Computed properties of RhCu (Cm)

RhCu was built from RhCu (P-6m2; itself made from Rh by substitution) by rearranging the Cu and Rh atoms into a pattern of space group Cm.

Method
The geometry is from PBE (VASP, 500 eV cutoff) under symmetry constraints. Values from the machine-learned potential PET-OMat-S follow a separate relaxation.

Computing times, on virtual CPUs of a shared server
Method | k-points | One run
PBE (VASP) | 9×9×9 | 3.7 min on 4 CPUs
r2SCAN (VASP) | 9×9×9 | 7 min on 16 CPUs
PET-OMat-S | n/a | under 1 s on 1 CPU
One run is the wall time to compute the 8-atom cell from scratch, at fixed geometry with those k-points, plus any analysis of its bands, orbitals and charges, which differs between methods.

The density of states is a broadened average over interpolated bands, and can be 20% or more from the value at the Fermi level itself.

Structure
Monoclinic, Cm (No. 8), with a = 8.633 Å, b = 5.328 Å, c = 6.243 Å, β = 132.5°
Cu 4b (0.085, 0.248, 0.671), 2a (0.833, 0, 0.165), 2a (0.915, 0, 0.831)
Rh 2a (0.338, 0, 0.171), 4b (0.166, 0.252, 0.332), 2a (0.412, 0, 0.828)

Stability
At 0 K, PET-OMat-S finds no imaginary vibration in a supercell of 64 atoms. In PBE it is unstable against its elements.

Properties
Property | PBE | PET-OMat-S
Formation energy (eV/atom) | 0.056 | 0.077
Volume per atom (Å³) | 13.22 | 13.16
Bulk modulus (GPa) | n/a | 184
Density of states within 0.4 eV of E_F (states/eV per atom) | 1.07 | n/a

It has no band gap in PBE, and the states at the Fermi level are mainly Rh d.